Relaxed structures: TaP

Films of TaP with (11-20) faces were cut to different thicknesses. Each has the bulk's composition, and bare surfaces. The in-plane lattice was held at the bulk's, and all atoms relaxed.

The (11-20) surface of TaP (P-6m2), 6.6 Å film, relaxed in PBEsol (GPAW):
8
Lattice="3.3191 0 0 0 5.6939 0 0 0 17.931" pbc="T T F"
P 1.66 0.962 6.414
Ta 0 2.73 6.779
Ta 0 0.05 8.106
P 1.66 3.85 8.174
P 1.66 1.003 9.757
Ta 0 2.897 9.825
Ta 0 5.577 11.152
P 1.66 3.809 11.517
